Relaxed structures: ZrTaCo

Superlattices of ZrTaCo and TiTaCo were built with (001) interfaces. Each has n planes of Zr and then n of Ti, and n was varied. Indices refer to the conventional cell of the ordered crystal (Fmmm). On the tetragonal axes of the simpler crystal in which Zr and Ta aren't told apart, (001) is of the type {110}. Each stands free: its atoms and lattice relaxed, so the two kinds of layer share one in-plane lattice. The two pure crystals are given unstrained, in the same structure.

ZrTaCo (Fmmm), relaxed in PBEsol (Quantum ESPRESSO):
{"group": "Fmmm", "cell": {"a": 5.112, "b": 8.556, "c": 8.836}, "sites": [["Co", "8f", 0.25, 0.25, 0.25], ["Ta", "8i", 0, 0, 0.3372], ["Zr", "8h", 0, 0.1655, 0]]}

ZrTiTa2Co2 (Cmmm), 1 + 1 superlattice, relaxed in PBEsol (Quantum ESPRESSO):
{"group": "Cmmm", "cell": {"a": 5.028, "b": 8.594, "c": 8.514}, "sites": [["Co", "8m", 0.25, 0.25, 0.2353], ["Ta", "4k", 0, 0, 0.3322], ["Ta", "4l", 0, 0.5, 0.1598], ["Ti", "4i", 0, 0.163, 0], ["Zr", "4j", 0, 0.336, 0.5]]}

ZrTiTa2Co2 (Cmme), 2 + 2 superlattice, relaxed in PBEsol (Quantum ESPRESSO):
{"group": "Cmme", "cell": {"a": 5.036, "b": 8.553, "c": 17.098}, "sites": [["Co", "4a", 0.25, 0, 0], ["Co", "4b", 0.25, 0, 0.5], ["Co", "8l", 0.25, 0, 0.2622], ["Ta", "4g", 0, 0.25, 0.3001], ["Ta", "4g", 0, 0.25, 0.4588], ["Ta", "4g", 0, 0.25, 0.7862], ["Ta", "4g", 0, 0.25, 0.9544], ["Ti", "8m", 0, 0.0862, 0.62], ["Zr", "8m", 0, 0.0858, 0.1299]]}

TiTaCo (Fmmm), relaxed in PBEsol (Quantum ESPRESSO):
{"group": "Fmmm", "cell": {"a": 4.964, "b": 8.291, "c": 8.511}, "sites": [["Co", "8f", 0.25, 0.25, 0.25], ["Ta", "8h", 0, 0.1633, 0.5], ["Ti", "8i", 0, 0, 0.1634]]}
